Computed properties of KRbZrClI3Br2 (P1)

KRbZrClI3Br2 was modelled from Rb2ZrClBr5 (I4mm) by replacing 60% of the Br by I in an ordered pattern, then replacing 50% of the Rb by K in an ordered pattern.

The geometry is from r2SCAN (our DFT code, 500 eV cutoff). Values from the hybrid HSE06 (our DFT code) and PBEsol (our DFT code) follow a separate relaxation.

Computing times, on virtual CPUs of a shared AMD EPYC server
Method | k-points | One run
r2SCAN (our DFT code) | 4×4×5 | 2.8 min on 1 CPU
r2SCAN (VASP) | 4×4×5 | not given
PBEsol (our DFT code) | 4×4×5 | 1.9 min on 1 CPU
r2SCAN+rVV10 (VASP) | 4×4×5 | not given
TASK (GPAW) | 4×4×5 | not given
HSE06 (our DFT code) | 4×4×5 | 1.8 min on 4 CPUs
PBE0 (our DFT code) | 2×2×2 | 66 s on 1 CPU
One run is the wall time to compute the 9-atom cell from scratch, at fixed geometry with those k-points, plus any analysis of its bands, orbitals and charges, which differs between methods. Semilocal runs correct the energies, forces and stresses of PBE0 (our DFT code) for a coarse k-mesh, and a single run's time leaves them out.

Spin-orbit coupling is left out of the properties listed below, though the crystal holds I. The formation energy's elemental references include the Br2 molecule and the I2 molecule.

data_KRbZrClI3Br2
_symmetry_space_group_name_H-M 'P1'
_symmetry_Int_Tables_number 1
_cell_length_a 7.594
_cell_length_b 7.782
_cell_length_c 7.89
_cell_angle_alpha 117.67
_cell_angle_beta 116.69
_cell_angle_gamma 93.3
loop_
_atom_site_label
_atom_site_fract_x
_atom_site_fract_y
_atom_site_fract_z
Cl1 0.0329 0.9171 0.9958
Br1 0.4525 0.5516 0.9916
I1 0.0057 0.9524 0.4855
I2 0.5909 0.0752 0.0471
I3 0.4803 0.5299 0.5058
Br2 0.9116 0.4428 0.9458
K1 0.0216 0.5268 0.5757
Rb1 0.4852 0.9987 0.458
Zr1 0.7535 0.7399 0.9946

Property | r2SCAN | HSE06 | PBEsol
Band gap (eV) | 2.38 | 3.11 | 1.86
Formation energy (eV/atom) | −1.814 | −1.686 | −1.623
Volume per atom (Å³) | 38.60 | 40.54 | 36.49
Bulk modulus (GPa) | n/a | n/a | 10
Mean electronic permittivity | n/a | n/a | 3.99

In r2SCAN the gap is nearly direct; the valence edge is mainly I p; the conduction edge is mainly Zr d.

At 0 K, r2SCAN finds no imaginary vibration at the zone centre, though PBEsol finds a vibration that is very soft or unstable.